Crystal record: Hf4Ti8Bi3Sb (Cm)

Hf4Ti8Bi3Sb was modelled from HfTi2Sb (Cmcm) by replacing 75% of the Sb by Bi in an ordered pattern.

Structure relaxed by r2SCAN in the program VASP. Relaxed separately: PBEsol (Quantum ESPRESSO) and the machine-learned potential PET-MAD-S 1.6.

Computing times, on virtual CPUs of a shared Intel Xeon server
Method | k-points | One run
r2SCAN (VASP) | 6×6×3 | not given
r2SCAN (GPAW) | 6×6×3 | 57 min on 8 CPUs
PBEsol (Quantum ESPRESSO) | 6×6×3 | not given
PET-MAD-S 1.6 | n/a | under 1 s on 1 CPU
One run is the wall time to compute the 16-atom cell from scratch, at fixed geometry with those k-points, plus any analysis of its bands, orbitals and charges, which differs between methods.

The density of states is a broadened average over interpolated bands, and can be 20% or more from the value at the Fermi level itself. The k-mesh alone can make changes of about 3% in the density of states, so its trend here is hardly resolved.

data_Hf4Ti8Bi3Sb
_symmetry_space_group_name_H-M 'Cm'
_symmetry_Int_Tables_number 8
_cell_length_a 7.919
_cell_length_b 7.919
_cell_length_c 10.482
_cell_angle_alpha 90
_cell_angle_beta 100.89
_cell_angle_gamma 90
loop_
_atom_site_label
_atom_site_fract_x
_atom_site_fract_y
_atom_site_fract_z
Ti1 0.65 0 0.098
Ti2 0.15 0 0.0985
Ti3 0.0991 0.2476 0.8981
Ti4 0.8517 0 0.8984
Ti5 0.3467 0 0.8981
Ti6 0.3999 0.25 0.0979
Sb1 0.0471 0 0.6908
Bi1 0.5476 0 0.6914
Bi2 0.2029 0.2503 0.31
Hf1 0.9775 0 0.4078
Hf2 0.4761 0 0.4037
Hf3 0.2747 0.2498 0.6006

Formation energy (eV/atom): r2SCAN gives −0.247, PBEsol gives −0.246, PET-MAD-S 1.6 gives −0.245
Volume per atom (Å³): r2SCAN gives 20.17, PBEsol gives 19.72, PET-MAD-S 1.6 gives 20.28
Bulk modulus (GPa): PET-MAD-S 1.6 gives 99
Density of states within 0.4 eV of E_F (states/eV per atom): r2SCAN gives 0.74, PBEsol gives 0.77

It has no band gap in r2SCAN, and the states at the Fermi level are mainly Ti d and Hf d.

At 0 K, PET-MAD-S 1.6 finds no imaginary vibration in a supercell of 64 atoms.